Crystal record: RbNiHfF7 (Cmcm)

The starting structure is that of RbCdZrF7 (Cmcm), with Cd replaced by Ni, and Zr replaced by Hf.

Method
VASP relaxed the atoms and the lattice in PBE+U, with PBE PAW potentials (F, Ni_pv, Rb_sv, Hf_pv), a 520 eV cutoff, Gaussian smearing of 0.05 eV, U = 6.2 eV on Ni d and 4×4×3 k-points along the computed cell's own vectors. r2SCAN was run once at that geometry, with no U, from the same starting spins. The spins are collinear and spin–orbit coupling is left out, so no moment has an orbital part. An atom's moment is the part within a sphere round it, so the atoms' moments needn't add up to the cell's. In a test, such moments on V to Ni lay typically 0.2 to 0.4 μB from measured ordered moments. In a test, a search of spin orders like the one below ended with antiparallel spins for three in four known antiferromagnets, and with parallel ones for seven in eight ferromagnets.

Computing times, on virtual CPUs of a shared Intel Xeon server
Method | k-points | Work | Runs | Total CPU time
PBE+U (VASP) | 4×4×3 | 1 cell of 20 atoms, relaxed | 3 | 69 min
r2SCAN (VASP) | 4×4×3 | 1 cell of 20 atoms, fixed geometry | 1 | 69 min
A total includes any relaxation, mostly from another method's geometry, and further runs for band edges, spin states, other properties or references, whose cells and meshes can differ.

A machine-learned potential finds that the relaxed structure, once disturbed, distorts and gains about 18 meV per atom or more. The PBE+U formation energy is against the pure elements, each relaxed by the same method but with no U on Ni. It includes the fitted corrections of Wang et al. (2021) that the Materials Project uses: −0.462 eV for each F and −2.541 eV for each Ni. In a test on known compounds, such values lay typically 0.05 eV per atom from measured enthalpies, and over 0.18 in one case of ten. It doesn't show whether the crystal is stable against other compounds.

Results
Net spin moment of the 20-atom cell: PBE+U gives 4.00 μB, r2SCAN gives 4.01 μB
Formation energy: PBE+U gives −3.436 eV/atom
Volume: PBE+U gives 14.89 Å³ per atom

In PBE+U the state given has parallel spins, and a gap at the computed k-points. Its spins started with sizes of 3 μB on Ni. The crystal was first relaxed from a start with parallel spins, and one other pattern of signs was then tried at that geometry. The first state is the one given. The other had antiparallel spins that cancel, and lay within 1 meV per atom of Ni of it, above or below. So small a difference leaves the true order open. The relaxation kept the symmetry of the atoms and their starting spins. Any distortions of under 0.02 Å were then averaged out.

Structure
The crystal is orthorhombic (Cmcm). Its 20-atom cell in extended XYZ format, in Å:
20
Lattice="3.2632 -5.6458 0 3.2632 5.6458 0 0 0 8.0799" pbc="T T T"
F 3.263 -3.499 8.075
F 1.965 1.542 2.02
F 4.562 1.542 2.02
F 4.487 1.824 6.06
F 2.039 1.824 6.06
F 3.263 -3.499 4.045
F 1.965 -1.542 6.06
F 4.487 -1.824 2.02
F 2.039 -1.824 2.02
F 3.263 -5.63 2.02
F 3.263 3.499 4.035
F 3.263 3.499 0.005
F 3.263 5.63 6.06
F 4.562 -1.542 6.06
Ni 3.263 -3.634 6.06
Ni 3.263 3.634 2.02
Rb 3.263 0 4.04
Rb 3.263 0 0
Hf 3.263 -3.56 2.02
Hf 3.263 3.56 6.06

Spin moments in μB, in the same order of atoms:
PBE+U: 0.02 0.00 0.00 0.02 0.02 0.02 0.00 0.02 0.02 0.02 0.02 0.02 0.02 0.00 1.86 1.86 0.00 0.00 0.02 0.02
r2SCAN: 0.02 0.01 0.01 0.03 0.03 0.02 0.01 0.03 0.03 0.03 0.02 0.02 0.03 0.01 1.79 1.79 0.00 0.00 0.02 0.02